Crystal record: CaCd2PdPt (Cmcm)

This crystal was built from CaMg2Pt2 (I4/mmm) by replacing 50% of the Pt by Pd in an ordered pattern, then replacing Mg by Cd.

Structure relaxed by r2SCAN in our DFT code. Relaxed separately: PBEsol (our DFT code), the machine-learned potential PET-MAD-S 1.6 and the hybrid HSEsol (our DFT code).

Computing times, on virtual CPUs of a shared Intel Xeon server
Method | k-points | One run
r2SCAN (our DFT code) | 6×6×6 | 3.2 min on 2 CPUs
PBEsol (our DFT code) | 6×6×6 | 3.6 min on 4 CPUs
MVS (VASP) | 6×6×6 | not given
r2SCAN+rVV10 (our DFT code) | 6×6×6 | 2.6 min on 2 CPUs
HSEsol (our DFT code) | 6×6×6 | 2.7 min on 16 CPUs
HSE06 (our DFT code) | 6×6×6 | 3.2 min on 16 CPUs
PET-MAD-S 1.6 | n/a | under 1 s on 1 CPU
One run is the wall time to compute the 10-atom cell from scratch, at fixed geometry with those k-points, plus any analysis of its bands, orbitals and charges, which differs between methods.

HSEsol tends to make a metal's bands too wide and its moments too large, so a GGA is often nearer to measurement. HSEsol is HSE06's screened hybrid on PBEsol in place of PBE. The density of states is a broadened average over interpolated bands, and can be 20% or more from the value at the Fermi level itself.

The crystal is orthorhombic (Cmcm). Its primitive cell in POSCAR format:
CaCd2PdPt
1.0
-4.1722 4.1722 0
-4.1656 -4.1656 0
2.0828 2.0828 6.1783
Cd Ca Pt Pd
4 2 2 2
Direct
0.75 0.4996 0.5
0.25 0.0004 0.5
0.75 0.0004 0.5
0.25 0.4996 0.5
0 0.9989 0.9977
0.5 0.5011 0.0023
0 0.398 0.796
0.5 0.102 0.204
0.5 0.8939 0.7878
0 0.6061 0.2122

Property | r2SCAN | PBEsol | PET-MAD-S 1.6 | HSEsol
Formation energy (eV/atom) | −0.551 | −0.460 | −0.566 | n/a
Volume per atom (Å³) | 21.48 | 20.95 | 21.47 | 21.01
Bulk modulus (GPa) | n/a | n/a | 84 | n/a
Density of states at E_F (states/eV per atom) | 0.31 | 0.34 | n/a | 0.27
Highest phonon at Γ (cm⁻¹) | 207 | 213 | 207 | n/a

It has no band gap in r2SCAN. It has none in HSEsol or HSE06 either. With 8×8×8 k-points in place of 6×6×6, r2SCAN gives a density of states at E_F of 0.35 states/eV per atom.

At 0 K, r2SCAN finds no imaginary vibration at the zone centre.